Relaxed structures: AgAl

Films of AgAl with (11-20) faces were cut to different thicknesses. Each has the bulk's composition, and bare surfaces. The in-plane lattice was held at the bulk's, and all atoms relaxed.

The (11-20) surface of AgAl (P-6m2), 5.8 Å film, relaxed in PBEsol (VASP):
8
Lattice="4.3876 0 0 0 5.0545 0 0 0 17.3805" pbc="T T F"
Al 2.194 0.947 6.74
Ag 0 2.421 6.669
Al 2.194 3.472 7.749
Ag 0 4.954 7.841
Ag 0 2.427 9.539
Al 2.194 0.945 9.632
Al 2.194 3.474 10.64
Ag 0 4.948 10.711

The (11-20) surface of AgAl (P-6m2), 7.3 Å film, relaxed in PBEsol (VASP):
10
Lattice="4.3876 0 0 0 5.0545 0 0 0 18.8406" pbc="T T F"
Al 2.194 0.933 6.576
Ag 0 2.427 6.609
Al 2.194 3.431 7.861
Ag 0 4.988 7.915
Al 2.194 0.897 9.42
Ag 0 2.501 9.42
Ag 0 4.988 10.925
Al 2.194 3.431 10.979
Ag 0 2.427 12.231
Al 2.194 0.933 12.265

The (11-20) surface of AgAl (P-6m2), 8.8 Å film, relaxed in PBEsol (VASP):
12
Lattice="4.3876 0 0 0 5.0545 0 0 0 20.3008" pbc="T T F"
Al 2.194 0.928 6.582
Ag 0 2.419 6.648
Al 2.194 3.444 7.843
Ag 0 4.977 7.902
Al 2.194 0.882 9.449
Ag 0 2.512 9.457
Ag 0 5.039 10.844
Al 2.194 3.41 10.852
Ag 0 2.45 12.399
Al 2.194 0.917 12.458
Al 2.194 3.456 13.719
Ag 0 4.946 13.652

The (11-20) surface of AgAl (P-6m2), 10.2 Å film, relaxed in PBEsol (VASP):
14
Lattice="4.3876 0 0 0 5.0545 0 0 0 21.7609" pbc="T T F"
Al 2.194 0.937 6.649
Ag 0 2.411 6.666
Al 2.194 3.446 7.836
Ag 0 4.974 7.917
Al 2.194 0.863 9.454
Ag 0 2.515 9.464
Al 2.194 3.411 10.88
Ag 0 5.046 10.88
Al 2.194 0.863 12.307
Ag 0 2.515 12.297
Ag 0 4.974 13.844
Al 2.194 3.446 13.925
Al 2.194 0.937 15.112
Ag 0 2.411 15.095
